Computed properties of Mo3Rh2Pt (P4/mmm)

This crystal was modelled from V3Rh2Pt (P4/mmm) by replacing V by Mo.

How was it computed?
Structure relaxed by r2SCAN in our DFT code. Relaxed separately: the hybrid HSE06 (our DFT code).

Computing times, on virtual CPUs of a shared AMD EPYC server
Method | k-points | One run
r2SCAN (our DFT code) | 15×15×4 | 68 s on 1 CPU
r2SCAN+SOC (our DFT code) | 15×15×4 | 76 s on 2 CPUs
OFR2 (VASP) | 15×15×4 | not given
HSE06 (our DFT code) | 12×12×3 | 35 s on 6 CPUs
HSE12s (our DFT code) | 12×12×3 | 34 s on 6 CPUs
One run is the wall time to compute the 6-atom cell from scratch, at fixed geometry with those k-points, plus any analysis of its bands, orbitals and charges, which differs between methods.

The plasma energy is the unscreened one, from the bands' slopes on the Fermi surface, which was sampled on a fine grid of its own, and not on the k-mesh. It is not the plasmon's energy, which is shifted by transitions between bands. Among metals that have been measured, Drude fits to optical data mostly come within 10% of such values for simple and noble metals. They are up to about 40% lower for transition metals and their compounds, and lower still for strongly correlated ones. The mean over directions is a root mean square. Spin-orbit coupling can matter with Pt: in tests on metals with 5d elements, it lowered the plasma energy by 5% typically and 17% at most. The resistivity is only the part that phonons cause in a perfect, ordered crystal, by the Boltzmann equation with harmonic phonons and no thermal expansion. In tests, half of 74 compounds measured 1.1 to 2 times r2SCAN's value, or 1.2 to 2.1 times PBEsol's, in part from their defects. A quarter measured more, carbides often several times as much, and a few about a third less than was computed. Spin-orbit coupling is left out, and can matter with Pt: in tests with Ta, W, Re, Ir and Pt, leaving it out put the resistivity 4 to 36% low. The mean over directions is the inverse of the mean conductivity, and is near a polycrystal's value. HSE06 tends to make a metal's bands too wide and its moments too large, so a GGA is often nearer to measurement.

Where are the atoms?
The crystal is tetragonal (P4/mmm). Its primitive cell in POSCAR format:
Mo3Rh2Pt
1.0
2.7191 0 0
0 2.7191 0
0 0 11.9334
Mo Rh Pt
3 2 1
Direct
0 0 0
0 0 0.3265
0 0 0.6735
0.5 0.5 0.1645
0.5 0.5 0.8355
0.5 0.5 0.5

What is known of its stability?
At 0 K, r2SCAN finds no imaginary vibration in a supercell of 300 atoms, though the machine-learned potential SevenNet-0 finds it unstable, with imaginary vibration in a supercell of 24 atoms (down to 107i cm⁻¹).

What does the calculation predict?
Method | Formation energy (eV/atom) | Volume per atom (Å³) | Resistivity from phonons at 300 K (mean over directions), in μΩ cm | Drude plasma energy (mean over directions), in eV
r2SCAN | −0.224 | 14.70 | 12.5 | 6.20
HSE06 | −0.253 | 14.47 | n/a | n/a

It has no band gap in r2SCAN, and the states at the Fermi level are mainly Mo d and Rh d. It has none in HSE06 or HSE12s either.